Relaxed structures: CoPt3Si4

Biaxial strain was applied to CoPt3Si4 in the (001) plane. Positive strain is tensile. Indices refer to the conventional cell of the ordered crystal (Pm). The atoms and the rest of the lattice relaxed, so that the only stress is the imposed one.

CoPt3Si4 (Pm), +0.5% biaxial strain in the (001) plane, relaxed in r2SCAN (VASP):
{"group": "Pm", "cell": {"a": 5.43, "b": 3.547, "c": 5.9, "beta": 90.39}, "sites": [["Co", "1b", 0.4999, 0.5, 0.7005], ["Pt", "1a", 0.499, 0, 0.3149], ["Pt", "1a", 0.9949, 0, 0.1941], ["Pt", "1b", 0.9985, 0.5, 0.7999], ["Si", "1a", 0.1974, 0, 0.5953], ["Si", "1a", 0.6638, 0, 0.9029], ["Si", "1b", 0.3363, 0.5, 0.0665], ["Si", "1b", 0.8102, 0.5, 0.4258]]}

CoPt3Si4 (Pm), +0.5% biaxial strain in the (001) plane, relaxed in PBEsol (VASP):
{"group": "Pm", "cell": {"a": 5.409, "b": 3.54, "c": 5.865, "beta": 90.37}, "sites": [["Co", "1b", 0.4971, 0.5, 0.6983], ["Pt", "1a", 0.5013, 0, 0.3152], ["Pt", "1a", 0.9975, 0, 0.1928], ["Pt", "1b", 0.9952, 0.5, 0.8026], ["Si", "1a", 0.1983, 0, 0.5978], ["Si", "1a", 0.6638, 0, 0.9001], ["Si", "1b", 0.3355, 0.5, 0.0682], ["Si", "1b", 0.8114, 0.5, 0.425]]}

CoPt3Si4 (Pm), +1% biaxial strain in the (001) plane, relaxed in r2SCAN (VASP):
{"group": "Pm", "cell": {"a": 5.457, "b": 3.565, "c": 5.875, "beta": 90.39}, "sites": [["Co", "1b", 0.5007, 0.5, 0.7005], ["Pt", "1a", 0.4986, 0, 0.3151], ["Pt", "1a", 0.9943, 0, 0.1943], ["Pt", "1b", 0.9994, 0.5, 0.8001], ["Si", "1a", 0.1966, 0, 0.5955], ["Si", "1a", 0.6639, 0, 0.9023], ["Si", "1b", 0.3367, 0.5, 0.0672], ["Si", "1b", 0.8097, 0.5, 0.425]]}

CoPt3Si4 (Pm), +1% biaxial strain in the (001) plane, relaxed in PBEsol (VASP):
{"group": "Pm", "cell": {"a": 5.436, "b": 3.557, "c": 5.838, "beta": 90.37}, "sites": [["Co", "1b", 0.4977, 0.5, 0.6983], ["Pt", "1a", 0.5011, 0, 0.3155], ["Pt", "1a", 0.9972, 0, 0.193], ["Pt", "1b", 0.9958, 0.5, 0.8028], ["Si", "1a", 0.1977, 0, 0.5982], ["Si", "1a", 0.6639, 0, 0.8993], ["Si", "1b", 0.3357, 0.5, 0.069], ["Si", "1b", 0.811, 0.5, 0.424]]}

CoPt3Si4 (Pm), +1.5% biaxial strain in the (001) plane, relaxed in r2SCAN (VASP):
{"group": "Pm", "cell": {"a": 5.484, "b": 3.583, "c": 5.85, "beta": 90.39}, "sites": [["Co", "1b", 0.5016, 0.5, 0.7006], ["Pt", "1a", 0.4982, 0, 0.3154], ["Pt", "1a", 0.9936, 0, 0.1945], ["Pt", "1b", 0.0003, 0.5, 0.8002], ["Si", "1a", 0.1957, 0, 0.5957], ["Si", "1a", 0.664, 0, 0.9016], ["Si", "1b", 0.3373, 0.5, 0.0679], ["Si", "1b", 0.8094, 0.5, 0.4242]]}

CoPt3Si4 (Pm), +1.5% biaxial strain in the (001) plane, relaxed in PBEsol (VASP):
{"group": "Pm", "cell": {"a": 5.462, "b": 3.575, "c": 5.812, "beta": 90.37}, "sites": [["Co", "1b", 0.4984, 0.5, 0.6982], ["Pt", "1a", 0.5008, 0, 0.3157], ["Pt", "1a", 0.9966, 0, 0.1933], ["Pt", "1b", 0.9964, 0.5, 0.803], ["Si", "1a", 0.197, 0, 0.5986], ["Si", "1a", 0.6642, 0, 0.8985], ["Si", "1b", 0.3361, 0.5, 0.0697], ["Si", "1b", 0.8105, 0.5, 0.423]]}

CoPt3Si4 (Pm), +1.5% biaxial strain in the (001) plane, other dimensions held, relaxed in r2SCAN (VASP):
{"group": "Pm", "cell": {"a": 5.484, "b": 3.583, "c": 5.925, "beta": 90.4}, "sites": [["Co", "1b", 0.5023, 0.5, 0.7019], ["Pt", "1a", 0.497, 0, 0.3146], ["Pt", "1a", 0.9924, 0, 0.1945], ["Pt", "1b", 0.0011, 0.5, 0.7988], ["Si", "1a", 0.1972, 0, 0.595], ["Si", "1a", 0.6653, 0, 0.903], ["Si", "1b", 0.336, 0.5, 0.067], ["Si", "1b", 0.8087, 0.5, 0.4252]]}

CoPt3Si4 (Pm), +1.5% biaxial strain in the (001) plane, other dimensions held, relaxed in PBEsol (VASP):
{"group": "Pm", "cell": {"a": 5.462, "b": 3.575, "c": 5.893, "beta": 90.39}, "sites": [["Co", "1b", 0.4991, 0.5, 0.6995], ["Pt", "1a", 0.4994, 0, 0.3148], ["Pt", "1a", 0.9952, 0, 0.1933], ["Pt", "1b", 0.9974, 0.5, 0.8015], ["Si", "1a", 0.1986, 0, 0.5978], ["Si", "1a", 0.6655, 0, 0.9], ["Si", "1b", 0.3348, 0.5, 0.0688], ["Si", "1b", 0.8099, 0.5, 0.4243]]}
